Relaxed structures: Ti3WAl2

In Ti3WAl2, every W atom was replaced by Nb or Mo. Each began in the structure of Ti3WAl2, and the atoms and the lattice relaxed within its symmetry.

Ti3WAl2 (P4/mmm), relaxed in PBEsol (Quantum ESPRESSO):
{"group": "P4/mmm", "cell": {"a": 3.212, "c": 9.189}, "sites": [["Al", "2h", 0.5, 0.5, 0.1744], ["Ti", "1a", 0, 0, 0], ["Ti", "2g", 0, 0, 0.3434], ["W", "1d", 0.5, 0.5, 0.5]]}

Ti3WAl2 (P4/mmm), relaxed in LDA (GPAW):
{"group": "P4/mmm", "cell": {"a": 3.179, "c": 9.108}, "sites": [["Al", "2h", 0.5, 0.5, 0.1741], ["Ti", "1a", 0, 0, 0], ["Ti", "2g", 0, 0, 0.3434], ["W", "1d", 0.5, 0.5, 0.5]]}

Ti3WAl2 (P4/mmm), relaxed in r2SCAN-L (VASP):
{"group": "P4/mmm", "cell": {"a": 3.237, "c": 9.187}, "sites": [["Al", "2h", 0.5, 0.5, 0.1736], ["Ti", "1a", 0, 0, 0], ["Ti", "2g", 0, 0, 0.3406], ["W", "1d", 0.5, 0.5, 0.5]]}

Ti3WAl2 (P4/mmm), relaxed in revTPSS (VASP):
{"group": "P4/mmm", "cell": {"a": 3.21, "c": 9.186}, "sites": [["Al", "2h", 0.5, 0.5, 0.1748], ["Ti", "1a", 0, 0, 0], ["Ti", "2g", 0, 0, 0.3428], ["W", "1d", 0.5, 0.5, 0.5]]}

Ti3NbAl2 (P4/mmm), relaxed in PBEsol (Quantum ESPRESSO):
{"group": "P4/mmm", "cell": {"a": 3.243, "c": 9.275}, "sites": [["Al", "2h", 0.5, 0.5, 0.1713], ["Nb", "1d", 0.5, 0.5, 0.5], ["Ti", "1a", 0, 0, 0], ["Ti", "2g", 0, 0, 0.3371]]}

Ti3NbAl2 (P4/mmm), relaxed in LDA (GPAW):
{"group": "P4/mmm", "cell": {"a": 3.213, "c": 9.148}, "sites": [["Al", "2h", 0.5, 0.5, 0.1709], ["Nb", "1d", 0.5, 0.5, 0.5], ["Ti", "1a", 0, 0, 0], ["Ti", "2g", 0, 0, 0.3371]]}

Ti3NbAl2 (P4/mmm), relaxed in r2SCAN-L (VASP):
{"group": "P4/mmm", "cell": {"a": 3.261, "c": 9.335}, "sites": [["Al", "2h", 0.5, 0.5, 0.1697], ["Nb", "1d", 0.5, 0.5, 0.5], ["Ti", "1a", 0, 0, 0], ["Ti", "2g", 0, 0, 0.3337]]}

Ti3NbAl2 (P4/mmm), relaxed in revTPSS (VASP):
{"group": "P4/mmm", "cell": {"a": 3.253, "c": 9.262}, "sites": [["Al", "2h", 0.5, 0.5, 0.1707], ["Nb", "1d", 0.5, 0.5, 0.5], ["Ti", "1a", 0, 0, 0], ["Ti", "2g", 0, 0, 0.3348]]}

Ti3MoAl2 (P4/mmm), relaxed in PBEsol (Quantum ESPRESSO):
{"group": "P4/mmm", "cell": {"a": 3.196, "c": 9.247}, "sites": [["Al", "2h", 0.5, 0.5, 0.1752], ["Mo", "1d", 0.5, 0.5, 0.5], ["Ti", "1a", 0, 0, 0], ["Ti", "2g", 0, 0, 0.346]]}

Ti3MoAl2 (P4/mmm), relaxed in LDA (GPAW):
{"group": "P4/mmm", "cell": {"a": 3.163, "c": 9.162}, "sites": [["Al", "2h", 0.5, 0.5, 0.1749], ["Mo", "1d", 0.5, 0.5, 0.5], ["Ti", "1a", 0, 0, 0], ["Ti", "2g", 0, 0, 0.3459]]}

Ti3MoAl2 (P4/mmm), relaxed in r2SCAN-L (VASP):
{"group": "P4/mmm", "cell": {"a": 3.224, "c": 9.246}, "sites": [["Al", "2h", 0.5, 0.5, 0.1745], ["Mo", "1d", 0.5, 0.5, 0.5], ["Ti", "1a", 0, 0, 0], ["Ti", "2g", 0, 0, 0.3434]]}

Ti3MoAl2 (P4/mmm), relaxed in revTPSS (VASP):
{"group": "P4/mmm", "cell": {"a": 3.205, "c": 9.223}, "sites": [["Al", "2h", 0.5, 0.5, 0.175], ["Mo", "1d", 0.5, 0.5, 0.5], ["Ti", "1a", 0, 0, 0], ["Ti", "2g", 0, 0, 0.3441]]}
